Relaxed structures: TiWCN

In TiWCN, every W atom was replaced by Cr, Nb or Mo. Each began in the structure of TiWCN, and the atoms and the lattice relaxed within its symmetry.

TiCrCN (R3m), spin-polarized, not the ground state, relaxed in r2SCAN (our DFT code):
{"group": "R3m", "cell": {"a": 3.014, "c": 14.375}, "sites": [["C", "3a", 0, 0, 0.003], ["Cr", "3a", 0, 0, 0.7465], ["N", "3a", 0, 0, 0.5007], ["Ti", "3a", 0, 0, 0.2498]]}

TiNbCN (R3m), relaxed in r2SCAN (our DFT code):
{"group": "R3m", "cell": {"a": 3.081, "c": 15.227}, "sites": [["C", "3a", 0, 0, 0.0033], ["N", "3a", 0, 0, 0.4974], ["Nb", "3a", 0, 0, 0.2526], ["Ti", "3a", 0, 0, 0.7467]]}

TiMoCN (R3m), unstable to distortion according to a learned potential, relaxed in PBEsol (VASP):
{"group": "R3m", "cell": {"a": 3.014, "c": 14.958}, "sites": [["C", "3a", 0, 0, 0.9979], ["Mo", "3a", 0, 0, 0.7448], ["N", "3a", 0, 0, 0.5039], ["Ti", "3a", 0, 0, 0.2534]]}

TiCrCN (R3m), held on the lattice of TiWCN, spin-polarized, relaxed in r2SCAN (our DFT code):
{"group": "R3m", "cell": {"a": 3.04, "c": 15.06}, "sites": [["C", "3a", 0, 0, 0.9973], ["Cr", "3a", 0, 0, 0.2549], ["N", "3a", 0, 0, 0.4971], ["Ti", "3a", 0, 0, 0.7506]]}

TiCrCN (R3m), held on the lattice of TiWCN, spin-polarized, relaxed in PBEsol (VASP):
{"group": "R3m", "cell": {"a": 3.028, "c": 14.96}, "sites": [["C", "3a", 0, 0, 0.0051], ["Cr", "3a", 0, 0, 0.7441], ["N", "3a", 0, 0, 0.5017], ["Ti", "3a", 0, 0, 0.2491]]}
